Relaxed structures: TaVS4

In TaVS4, one Ta atom in 4 was replaced by Cr, Nb or Sb. All runs used one cell of 24 atoms, in which the atoms and the lattice relaxed.

Cr substituting for Ta in TaVS4 (P-6m2), 1 in 4, spin-polarized, relaxed in PBE+D3(BJ) (GPAW):
{"group": "P-6m2", "cell": {"a": 6.411, "c": 11.752}, "sites": [["Cr", "1a", 0, 0, 0], ["S", "2g", 0, 0, 0.3749], ["S", "2h", "1/3", "2/3", 0.1366], ["S", "6n", 0.3213, 0.1607, 0.1312], ["S", "6n", 0.5001, 0.0003, 0.3747], ["Ta", "3j", 0.0022, 0.5011, 0], ["V", "1d", "1/3", "2/3", 0.5], ["V", "3k", 0.3332, 0.1666, 0.5]]}

Nb substituting for Ta in TaVS4 (P-6m2), 1 in 4, spin-polarized, relaxed in PBE+D3(BJ) (GPAW):
{"group": "P-6m2", "cell": {"a": 6.468, "c": 11.759}, "sites": [["Nb", "1a", 0, 0, 0], ["S", "2g", 0, 0, 0.3755], ["S", "2h", "1/3", "2/3", 0.1345], ["S", "6n", 0.0001, 0.5, 0.3755], ["S", "6n", 0.3333, 0.1667, 0.1355], ["Ta", "3j", 0.5012, 0.0024, 0], ["V", "1d", "1/3", "2/3", 0.5], ["V", "3k", 0.3333, 0.1667, 0.5]]}

Sb substituting for Ta in TaVS4 (P-6m2), 1 in 4, spin-polarized, relaxed in PBE+D3(BJ) (GPAW):
{"group": "P-6m2", "cell": {"a": 6.555, "c": 11.784}, "sites": [["S", "2g", 0, 0, 0.3766], ["S", "2h", "1/3", "2/3", 0.1309], ["S", "6n", 0.0004, 0.5002, 0.3768], ["S", "6n", 0.3537, 0.1768, 0.1398], ["Sb", "1a", 0, 0, 0], ["Ta", "3j", 0.5047, 0.0094, 0], ["V", "1d", "1/3", "2/3", 0.5], ["V", "3k", 0.3336, 0.1668, 0.5]]}
